C8H10FNO (P-1)

C8H10FNO was derived from C8H10BrNO (P-1) by replacing Br by F.

The geometry is from HSE06+D3 (VASP, 520 eV cutoff) under symmetry constraints. Single-point runs followed with G0W0@r2SCAN (VASP).

Computing times, on virtual CPUs of a shared AMD EPYC server
Method | k-points | One run
HSE06+D3 (VASP) | 3×2×2 | not given
r2SCAN+D3(BJ) (our DFT code) | 5×3×3 | 1.8 min on 1 CPU
r2SCAN+D3(BJ)-ATM (our DFT code) | 5×3×3 | 47 s on 1 CPU
mTASK (VASP) | 5×3×3 | not given
DD-r2SCANH (our DFT code) | 3×2×2 | 72 s on 2 CPUs
G0W0@r2SCAN (VASP) | 2×1×1 | not given
evGW@r2SCAN (VASP) | 2×1×1 | not given
One run is the wall time to compute the 42-atom cell from scratch, at fixed geometry with those k-points, plus any analysis of its bands, orbitals and charges, which differs between methods. One run of DD-r2SCANH (our DFT code) leaves out the run for its permittivity. Semilocal runs correct the energies, forces and stresses of HSE06+D3 (VASP) for a coarse k-mesh, and a single run's time leaves them out.

The cell's proportions changed by 29% as it relaxed. The G0W0@r2SCAN gap is rough, as its basis and k-mesh aren't fully converged. HSE06+D3 (VASP): In tests on layered crystals, this functional mostly had a layer's own lattice within 1%, but put the layers 2 to 3% too far apart. The HSE06+D3 k-mesh is coarse, which can put its gap about 0.05 eV off.

data_C8H10FNO
_symmetry_space_group_name_H-M 'P-1'
_symmetry_Int_Tables_number 2
_cell_length_a 5.412
_cell_length_b 8.097
_cell_length_c 8.906
_cell_angle_alpha 75.46
_cell_angle_beta 74.59
_cell_angle_gamma 85.19
loop_
_atom_site_label
_atom_site_fract_x
_atom_site_fract_y
_atom_site_fract_z
H1 0.9234 0.3323 0.0578
H2 0.1029 0.2364 0.191
H3 0.0528 0.4555 0.1462
H4 0.9084 0.1174 0.4571
H5 0.5295 0.5053 0.1684
H6 0.1516 0.4836 0.3924
H7 0.1407 0.2791 0.6529
H8 0.6864 0.0767 0.0468
H9 0.2808 0.1498 0.9109
H10 0.1219 0.0361 0.8236
C1 0.5241 0.1828 0.5715
C2 0.7419 0.1974 0.4436
C3 0.7444 0.3129 0.3
C4 0.5307 0.4154 0.2811
C5 0.3152 0.4015 0.4085
C6 0.3099 0.2863 0.5537
C7 0.5291 0.0554 0.723
C8 0.2976 0.0377 0.8611
N1 0.9703 0.331 0.1685
O1 0.277 0.0322 0.2665
F1 0.1335 0.6315 0.0998

At 0 K, rVV10 in our DFT code finds no imaginary vibration at the zone centre.

Band gap (eV): HSE06+D3 gives 4.13, G0W0@r2SCAN gives 5.67
Volume per atom (Å³): HSE06+D3 gives 8.67
Harmonic-mean electron mass (m_e): HSE06+D3 gives 3.321

In HSE06+D3 the gap is direct. evGW@r2SCAN tends to overestimate gaps. The self-consistent evGW@r2SCAN in the program VASP gives a band gap of 6.45 eV.